Relaxed structures: Y2O3

One point defect at a time was put into Y2O3: O vacancy; Y vacancy; H interstitial. The perfect cell has 30 atoms. Its lattice was held, and the atoms relaxed.

A neutral O vacancy in Y2O3 (R-3c), 30-atom cell, relaxed in PBE (VASP):
{"group": "C2", "cell": {"a": 10.052, "b": 5.804, "c": 15.188, "beta": 90.0}, "sites": [["O", "2a", 0, 0.3719, 0], ["O", "4c", 0.0183, 0.0183, 0.8332], ["O", "4c", 0.0255, 0.3139, 0.3327], ["O", "4c", 0.1446, 0.5245, 0.5008], ["O", "4c", 0.1472, 0.8114, 0.9998], ["O", "4c", 0.1642, 0.4575, 0.833], ["O", "4c", 0.1696, 0.8735, 0.334], ["O", "4c", 0.1831, 0.8096, 0.6685], ["O", "4c", 0.1882, 0.5198, 0.1671], ["Y", "4c", 0.0014, 0.665, 0.1081], ["Y", "4c", 0.0025, 0.6665, 0.3898], ["Y", "4c", 0.1633, 0.1665, 0.7241], ["Y", "4c", 0.1661, 0.1649, 0.9409], ["Y", "4c", 0.1689, 0.1647, 0.2242], ["Y", "4c", 0.173, 0.178, 0.4403]]}

A neutral Y vacancy in Y2O3 (R-3c), 30-atom cell, spin-polarized, relaxed in PBE (VASP):
29
Lattice="-5.8037 0 0 2.9018 -5.0261 0 0 0 15.1876" pbc="T T T"
Y -2.902 -1.675 0.291
O -0.526 -4.783 1.198
O 1.503 -3.09 1.198
O -0.977 -2.179 1.198
Y 0 -3.351 2.91
O 1.041 -4.935 4.052
O -1.893 -3.46 4.052
O 0.852 -1.657 4.052
Y -2.902 -1.675 4.8
Y 0 0 5.296
O -3.709 -3.173 6.427
O -1.201 -1.625 6.427
O -3.795 -0.228 6.427
Y 0 -3.351 7.167
Y -2.902 -1.675 8.025
O 0.843 -4.811 8.866
O -1.686 -3.35 8.866
O 0.843 -1.891 8.866
Y 0 0 9.685
Y 0 -3.351 10.464
O -3.748 -3.553 11.345
O -0.852 -1.469 11.345
O -4.105 -0.004 11.345
Y -2.902 -1.675 12.201
Y 0 0 12.964
O -2.072 -3.151 13.84
O -4.595 -1.656 13.84
O -2.038 -0.219 13.84
Y 0 -3.351 14.675

A neutral H interstitial in Y2O3 (R-3c), 30-atom cell, spin-polarized, relaxed in PBE (VASP):
31
Lattice="-5.8037 0 0 2.9018 -5.0261 0 0 0 15.1876" pbc="T T T"
Y -2.872 -1.657 0.447
O -0.829 -4.799 1.313
O 1.718 -3.327 1.313
O -0.831 -1.856 1.322
Y -2.88 -5 2.197
Y 0.026 -3.322 2.961
O 1.226 -4.999 3.838
O -2.029 -3.521 3.835
O -4.923 -1.444 3.837
Y -2.874 -1.646 4.733
Y -2.873 -4.994 5.478
O -3.721 -3.119 6.367
O -1.17 -1.64 6.367
O -3.727 -0.17 6.368
Y 0.03 -3.318 7.257
Y -2.87 -1.641 8.014
O 0.875 -4.785 8.889
O -1.663 -3.312 8.887
O 0.883 -1.847 8.893
Y -2.87 -4.988 9.748
Y 0.025 -3.312 10.548
O -1.18 -5.013 11.415
O -3.66 -3.494 11.371
O -0.881 -1.389 11.373
Y -2.873 -1.623 12.324
H 0.488 -2.736 12.743
Y -2.898 -4.964 13.039
O -2.076 -3.123 13.986
O -4.592 -1.572 14.023
O -2.012 -0.192 13.982
Y 0.001 -3.342 14.867
